Relaxed structures: YB4

In YB4, one B atom in 32 (site 2 of 3) was replaced by C, F or Se. All runs used one cell of 40 atoms, in which the atoms and the lattice relaxed.

C substituting for B (site 2 of 3) in YB4 (P4/mbm), 1 in 32, relaxed in LDA (Quantum ESPRESSO):
{"group": "I4", "cell": {"a": 9.918, "c": 7.854}, "sites": [["B", "2a", 0, 0, 0.3997], ["B", "2a", 0, 0, 0.6059], ["B", "2a", 0, 0, 0.908], ["B", "4b", 0, 0.5, 0.1011], ["B", "4b", 0, 0.5, 0.3977], ["B", "8c", 0.0682, 0.1068, 0.2479], ["B", "8c", 0.0684, 0.3921, 0.2491], ["B", "8c", 0.0687, 0.3922, 0.7494], ["B", "8c", 0.0691, 0.1077, 0.7553], ["B", "8c", 0.1624, 0.2492, 0.2458], ["B", "8c", 0.1633, 0.2502, 0.7496], ["C", "2a", 0, 0, 0.105], ["Y", "8c", 0.0665, 0.7496, 0.5005], ["Y", "8c", 0.0677, 0.7468, 0.9983]]}

F substituting for B (site 2 of 3) in YB4 (P4/mbm), 1 in 32, relaxed in LDA (Quantum ESPRESSO):
40
Lattice="0.0146 0.0044 7.9853 7.0703 0.0161 4.0053 0.0212 7.0405 3.9965" pbc="T T T"
B 2.908 0.609 2.044
B 1.267 0.251 2.092
Y 4.703 1.304 4.039
Y 1.32 2.213 3.994
B 3.564 3.521 4.835
B 0.292 5.805 5.94
B 1.265 0.277 5.978
B 2.93 0.611 6.006
B 3.276 2.285 6.027
B 4.798 3.257 6.033
B 2.312 3.782 6.013
B 0.645 4.129 5.988
B 3.826 4.76 6.018
B 4.158 6.428 5.997
B 6.466 2.901 6.109
B 6.821 1.284 6.279
B 3.551 3.525 7.208
B 0.036 6.947 7.177
Y 4.848 1.263 7.949
Y 2.267 5.75 7.994
Y 1.374 2.3 8.073
Y 5.778 4.787 8.066
B 3.561 3.519 8.827
B 0.044 6.958 8.801
B 6.808 1.256 9.839
B 3.293 2.28 10.014
B 6.484 2.917 9.965
B 4.806 3.247 10
B 2.323 3.791 10.022
B 0.645 4.114 10.04
B 3.823 4.758 10.007
B 0.302 5.763 10.046
B 4.179 6.417 10.025
B 5.831 6.685 10.106
B 7.046 0.085 11.013
B 3.569 3.526 11.2
Y 5.82 4.79 11.98
Y 2.276 5.724 12.047
F 6.847 0.728 12.231
B 5.831 6.784 13.957

Se substituting for B (site 2 of 3) in YB4 (P4/mbm), 1 in 32, relaxed in LDA (Quantum ESPRESSO):
{"group": "I4", "cell": {"a": 9.993, "c": 8.149}, "sites": [["B", "2a", 0, 0, 0.142], ["B", "2a", 0, 0, 0.4046], ["B", "2a", 0, 0, 0.5993], ["B", "4b", 0, 0.5, 0.101], ["B", "4b", 0, 0.5, 0.398], ["B", "8c", 0.069, 0.6062, 0.7493], ["B", "8c", 0.0692, 0.6065, 0.2503], ["B", "8c", 0.07, 0.8898, 0.2653], ["B", "8c", 0.0729, 0.8843, 0.7216], ["B", "8c", 0.1623, 0.7491, 0.2529], ["B", "8c", 0.1649, 0.7472, 0.7438], ["Se", "2a", 0, 0, 0.9192], ["Y", "8c", 0.0688, 0.2532, 0.499], ["Y", "8c", 0.0701, 0.2568, 0.0021]]}

Se substituting for B (site 2 of 3) in YB4 (P4/mbm), 1 in 32, relaxed in r2SCAN (VASP):
{"group": "I4", "cell": {"a": 10.12, "c": 8.284}, "sites": [["B", "2a", 0, 0, 0.1441], ["B", "2a", 0, 0, 0.4053], ["B", "2a", 0, 0, 0.5994], ["B", "4b", 0, 0.5, 0.1007], ["B", "4b", 0, 0.5, 0.3975], ["B", "8c", 0.0689, 0.6058, 0.7488], ["B", "8c", 0.069, 0.6063, 0.25], ["B", "8c", 0.07, 0.8901, 0.2661], ["B", "8c", 0.0727, 0.8846, 0.7217], ["B", "8c", 0.162, 0.7493, 0.2526], ["B", "8c", 0.1643, 0.7473, 0.7438], ["Se", "2a", 0, 0, 0.9217], ["Y", "8c", 0.07, 0.2528, 0.4998], ["Y", "8c", 0.071, 0.2562, 0.0004]]}
